Computed properties of SrPbCu2As2 (P-3m1)

SrPbCu2As2 was built from SrCaCu2As2 (P-3m1) by replacing Ca by Ba, then replacing Ba by Pb.

How was it computed?
We optimised the atoms and lattice with plane-wave r2SCAN in our DFT code, keeping the symmetry. For comparison we relaxed it with PBEsol (our DFT code) and the machine-learned potential PET-OMat-S.

Computing times, on virtual CPUs of a shared AMD EPYC server
Method | k-points | One run
r2SCAN (our DFT code) | 10×10×4 | 48 s on 1 CPU
r2SCAN (GPAW) | 10×10×4 | not given
PBEsol (our DFT code) | 10×10×4 | 26 s on 1 CPU
r2SCAN+SOC (our DFT code) | 10×10×4 | 56 s on 2 CPUs
HSE12 (our DFT code) | 8×8×3 | 41 s on 4 CPUs
HSE06 (our DFT code) | 8×8×3 | 36 s on 4 CPUs
PET-OMat-S | n/a | under 1 s on 1 CPU
One run is the wall time to compute the 6-atom cell from scratch, at fixed geometry with those k-points, plus any analysis of its bands, orbitals and charges, which differs between methods.

The density of states is a broadened average over interpolated bands, and can be 20% or more from the value at the Fermi level itself.

What does the calculation predict?
Property | Method and value
Formation energy (eV/atom) | r2SCAN gives −0.496, PBEsol gives −0.410, PET-OMat-S gives −0.413
Volume per atom (Å³) | r2SCAN gives 21.87, PBEsol gives 21.20, PET-OMat-S gives 22.30
Bulk modulus (GPa) | PBEsol gives 69, PET-OMat-S gives 61
Density of states at E_F (states/eV per atom) | r2SCAN gives 0.18, PBEsol gives 0.23
Shear modulus (GPa) | PBEsol gives 33, PET-OMat-S gives 33
Debye temperature from elasticity (K) | PBEsol gives 253, PET-OMat-S gives 255

It has no band gap in r2SCAN.

What is known of its stability?
At 0 K, r2SCAN finds no imaginary vibration at the zone centre.

Where are the atoms?
The crystal is trigonal (P-3m1). Its primitive cell in JSON:
{"lattice_angstrom": [[4.1945, 0.0, 0.0], [-2.0972, 3.6325, 0.0], [0.0, 0.0, 8.6109]], "species": ["Pb", "Cu", "Cu", "As", "As", "Sr"], "fractional": [[0.0, 0.0, 0.5], [0.3333, 0.6667, 0.2657], [0.6667, 0.3333, 0.7343], [0.3333, 0.6667, 0.7558], [0.6667, 0.3333, 0.2442], [0.0, 0.0, 0.0]]}